Relaxed structures: PtSiSb

One point defect at a time was put into PtSiSb: Si vacancy; Pt-on-Si antisite; Sb-on-Pt antisite. The perfect cell has 24 atoms. Its lattice was held, and the atoms relaxed.

PtSiSb (Pbca), relaxed in r2SCAN:
{"group": "Pbca", "cell": {"a": 6.355, "b": 6.377, "c": 11.557}, "sites": [["Pt", "8c", 0.0116, 0.1186, 0.1064], ["Sb", "8c", 0.1159, 0.0065, 0.3271], ["Si", "8c", 0.1448, 0.7345, 0.5738]]}

PtSiSb (Pbca), relaxed in PBEsol:
{"group": "Pbca", "cell": {"a": 6.333, "b": 6.35, "c": 11.45}, "sites": [["Pt", "8c", 0.0109, 0.1163, 0.1066], ["Sb", "8c", 0.1169, 0.0039, 0.3273], ["Si", "8c", 0.1465, 0.7363, 0.5742]]}

A neutral Si vacancy in PtSiSb (Pbca), 24-atom cell, relaxed in r2SCAN:
23
Lattice="6.3551 0 0 0 6.3765 0 0 0 11.5573" pbc="T T T"
Si 2.244 1.704 0.865
Si 0.913 4.901 0.863
Pt 0.067 0.76 1.257
Pt 3.086 3.957 1.259
Sb 3.896 0.059 2.029
Sb 5.594 3.219 1.96
Sb 2.351 3.254 3.837
Sb 0.676 0.021 3.85
Pt 6.161 3.937 4.441
Pt 3.2 0.775 4.565
Si 4.066 4.918 4.925
Si 5.392 1.73 4.954
Si 2.225 1.553 6.618
Pt 3.277 5.759 7.035
Pt 0.01 2.32 7.051
Sb 5.949 6.072 7.616
Sb 3.915 3.196 7.782
Sb 0.746 3.13 9.522
Sb 2.475 6.349 9.54
Pt 3.257 2.436 10.348
Pt 6.279 5.608 10.314
Si 5.453 1.485 10.696
Si 4.099 4.679 10.724

A neutral Si vacancy in PtSiSb (Pbca), 24-atom cell, relaxed in PBEsol:
23
Lattice="6.3331 0 0 0 6.3497 0 0 0 11.4496" pbc="T T T"
Si 2.221 1.682 0.858
Si 0.917 4.865 0.856
Pt 0.059 0.739 1.245
Pt 3.077 3.919 1.252
Sb 3.888 0.039 2.003
Sb 5.567 3.19 1.96
Sb 2.341 3.227 3.811
Sb 0.682 6.349 3.814
Pt 6.155 3.911 4.442
Pt 3.187 0.756 4.515
Si 5.359 1.704 4.901
Si 4.063 4.886 4.894
Si 2.203 1.564 6.554
Pt 0.016 2.372 6.968
Pt 3.248 5.762 6.976
Sb 5.951 6.044 7.504
Sb 3.904 3.216 7.703
Sb 0.749 3.127 9.431
Sb 2.457 6.335 9.459
Pt 3.241 2.439 10.249
Pt 6.265 5.594 10.209
Si 5.419 1.482 10.592
Si 4.1 4.668 10.624

A neutral Pt-on-Si antisite in PtSiSb (Pbca), 24-atom cell, relaxed in r2SCAN:
24
Lattice="6.3551 0 0 0 6.3765 0 0 0 11.5573" pbc="T T T"
Si 2.253 1.706 0.859
Si 0.917 4.909 0.877
Pt 0.073 0.77 1.244
Pt 3.084 3.966 1.242
Sb 5.575 3.227 1.901
Sb 3.904 0.064 2.022
Sb 2.344 3.241 3.806
Sb 0.692 0.051 3.855
Pt 6.136 3.936 4.328
Pt 3.218 0.783 4.558
Si 4.058 4.911 4.876
Si 5.399 1.763 4.958
Si 2.245 1.485 6.639
Pt 0.956 4.608 6.59
Pt 3.31 5.707 7.04
Pt 0.007 2.208 7.095
Sb 3.916 3.137 7.785
Sb 5.768 6.181 7.779
Sb 0.784 3.176 9.535
Sb 2.481 6.372 9.561
Pt 3.275 2.456 10.345
Pt 6.291 5.631 10.344
Si 5.468 1.531 10.721
Si 4.105 4.699 10.727

A neutral Pt-on-Si antisite in PtSiSb (Pbca), 24-atom cell, relaxed in PBEsol:
24
Lattice="6.3331 0 0 0 6.3497 0 0 0 11.4496" pbc="T T T"
Si 2.198 1.657 0.837
Si 0.874 4.827 0.87
Pt 0.03 0.713 1.232
Pt 3.03 3.905 1.256
Sb 5.502 3.148 1.891
Sb 3.841 0.015 2.017
Sb 2.236 3.125 3.799
Sb 0.599 6.284 3.813
Pt 6.001 3.747 4.355
Pt 3.134 0.674 4.55
Si 5.294 1.604 4.95
Si 3.975 4.796 4.943
Pt 1.153 4.921 6.155
Si 2.275 1.558 6.618
Pt 0.096 2.461 6.945
Pt 3.413 5.788 7.076
Sb 5.92 6.287 7.65
Sb 3.975 3.231 7.734
Sb 0.783 3.17 9.434
Sb 2.51 0.013 9.512
Pt 6.306 5.613 10.231
Pt 3.271 2.463 10.259
Si 5.451 1.517 10.607
Si 4.132 4.679 10.661

A neutral Sb-on-Pt antisite in PtSiSb (Pbca), 24-atom cell, relaxed in r2SCAN:
24
Lattice="6.3551 0 0 0 6.3765 0 0 0 11.5573" pbc="T T T"
Si 0.877 4.755 0.649
Si 2.547 1.719 0.835
Pt 3.072 3.989 1.198
Sb 0.147 0.825 1.31
Sb 5.55 3.446 2.092
Sb 3.823 6.344 2.167
Sb 2.391 3.262 3.779
Sb 0.766 0.09 4.072
Pt 3.252 0.838 4.638
Pt 6.247 3.993 4.569
Si 4.055 4.909 4.938
Si 5.422 1.76 4.986
Si 0.917 4.724 6.634
Si 2.262 1.533 6.701
Pt 0.093 2.479 7.032
Pt 3.094 5.63 7.014
Sb 5.587 6.36 7.695
Sb 3.947 3.182 7.76
Sb 0.766 3.024 9.544
Sb 2.4 6.26 9.536
Pt 6.25 5.474 10.148
Pt 3.286 2.346 10.259
Si 5.424 1.326 10.498
Si 4.087 4.626 10.634

A neutral Sb-on-Pt antisite in PtSiSb (Pbca), 24-atom cell, relaxed in PBEsol:
24
Lattice="6.3331 0 0 0 6.3497 0 0 0 11.4496" pbc="T T T"
Si 0.868 4.657 0.651
Si 2.537 1.665 0.821
Pt 3.054 3.936 1.188
Sb 0.14 0.769 1.257
Sb 5.505 3.368 2.089
Sb 3.829 6.273 2.152
Sb 2.373 3.23 3.747
Sb 0.779 0.073 4.025
Pt 6.232 3.973 4.539
Pt 3.247 0.825 4.597
Si 5.405 1.744 4.925
Si 4.051 4.881 4.892
Si 2.25 1.548 6.644
Si 0.92 4.731 6.588
Pt 0.095 2.491 6.962
Pt 3.083 5.632 6.958
Sb 5.555 0.022 7.63
Sb 3.949 3.203 7.684
Sb 0.783 3.054 9.451
Sb 2.38 6.27 9.455
Pt 6.227 5.484 10.079
Pt 3.274 2.372 10.16
Si 5.394 1.362 10.356
Si 4.07 4.632 10.544
